Relaxed structures: La3FeAl2O9

A uniaxial stress strained La3FeAl2O9 along [001]. Positive strain is tensile. The atoms and the rest of the lattice relaxed, so that the only stress is the imposed one.

La3FeAl2O9 (P4/mmm), -3% uniaxial strain along [001], spin-polarized, relaxed in PBE (VASP):
{"group": "P4/mmm", "cell": {"a": 3.848, "c": 11.177}, "sites": [["Al", "2g", 0, 0, 0.3354], ["Fe", "1a", 0, 0, 0], ["La", "1d", 0.5, 0.5, 0.5], ["La", "2h", 0.5, 0.5, 0.1666], ["O", "1b", 0, 0, 0.5], ["O", "2f", 0, 0.5, 0], ["O", "2g", 0, 0, 0.1703], ["O", "4i", 0, 0.5, 0.3346]]}

La3FeAl2O9 (P4/mmm), -1.5% uniaxial strain along [001], spin-polarized, relaxed in PBE (VASP):
{"group": "P4/mmm", "cell": {"a": 3.831, "c": 11.35}, "sites": [["Al", "2g", 0, 0, 0.3355], ["Fe", "1a", 0, 0, 0], ["La", "1d", 0.5, 0.5, 0.5], ["La", "2h", 0.5, 0.5, 0.1668], ["O", "1b", 0, 0, 0.5], ["O", "2f", 0, 0.5, 0], ["O", "2g", 0, 0, 0.1704], ["O", "4i", 0, 0.5, 0.3347]]}

La3FeAl2O9 (P4/mmm), +1.5% uniaxial strain along [001], spin-polarized, relaxed in PBE (VASP):
{"group": "P4/mmm", "cell": {"a": 3.801, "c": 11.696}, "sites": [["Al", "2g", 0, 0, 0.3357], ["Fe", "1a", 0, 0, 0], ["La", "1d", 0.5, 0.5, 0.5], ["La", "2h", 0.5, 0.5, 0.1671], ["O", "1b", 0, 0, 0.5], ["O", "2f", 0, 0.5, 0], ["O", "2g", 0, 0, 0.1705], ["O", "4i", 0, 0.5, 0.3348]]}

La3FeAl2O9 (P4/mmm), +3% uniaxial strain along [001], spin-polarized, relaxed in PBE (VASP):
{"group": "P4/mmm", "cell": {"a": 3.796, "c": 11.868}, "sites": [["Al", "2g", 0, 0, 0.3379], ["Fe", "1a", 0, 0, 0], ["La", "1d", 0.5, 0.5, 0.5], ["La", "2h", 0.5, 0.5, 0.1724], ["O", "1b", 0, 0, 0.5], ["O", "2f", 0, 0.5, 0], ["O", "2g", 0, 0, 0.1767], ["O", "4i", 0, 0.5, 0.3373]]}

La3FeAl2O9 (P4/mmm), +3% uniaxial strain along [001], other dimensions held, spin-polarized, relaxed in PBE (VASP):
{"group": "P4/mmm", "cell": {"a": 3.816, "c": 11.868}, "sites": [["Al", "2g", 0, 0, 0.3379], ["Fe", "1a", 0, 0, 0], ["La", "1d", 0.5, 0.5, 0.5], ["La", "2h", 0.5, 0.5, 0.1724], ["O", "1b", 0, 0, 0.5], ["O", "2f", 0, 0.5, 0], ["O", "2g", 0, 0, 0.1767], ["O", "4i", 0, 0.5, 0.3373]]}
